Crystal record: In8Se3S (P3m1)

In8Se3S was built from Bi8Se3S (P3m1; itself made from Bi2Se by substitution) by replacing Bi by In.

The geometry is from PBE+D3(BJ) (VASP, 450 eV cutoff) under symmetry constraints.

Computing times, on virtual CPUs of a shared server
Method | k-points | One run
PBE+D3(BJ) (VASP) | 8×8×1 | 3.2 min on 1 CPU
One run is the wall time to compute the 12-atom cell from scratch, at fixed geometry with those k-points, plus any analysis of its bands, orbitals and charges, which differs between methods.

The density of states is a broadened average over interpolated bands, and can be 20% or more from the value at the Fermi level itself. The formation energy's elemental references include the S8 molecule.

Trigonal, P3m1 (No. 156), with a = 3.998 Å, c = 22.581 Å
S 1a (0, 0, 0.2073)
Se 1c (2/3, 1/3, 0.7902), 1b (1/3, 2/3, 0.3826), 1b (1/3, 2/3, 0.6175)
In 1c (2/3, 1/3, 0.5458), 1a (0, 0, 0.4521), 1c (2/3, 1/3, 0.2908), 1a (0, 0, 0.7045), 1c (2/3, 1/3, 0.0480), 1a (0, 0, 0.9561), 1b (1/3, 2/3, 0.1418), 1b (1/3, 2/3, 0.8634)

Property | PBE+D3(BJ)
Formation energy (eV/atom) | −0.312
Volume per atom (Å³) | 26.05
Density of states within 0.4 eV of E_F (states/eV per atom) | 0.32

It has no band gap in PBE+D3(BJ), and the states at the Fermi level are mainly In s, In p and Se p.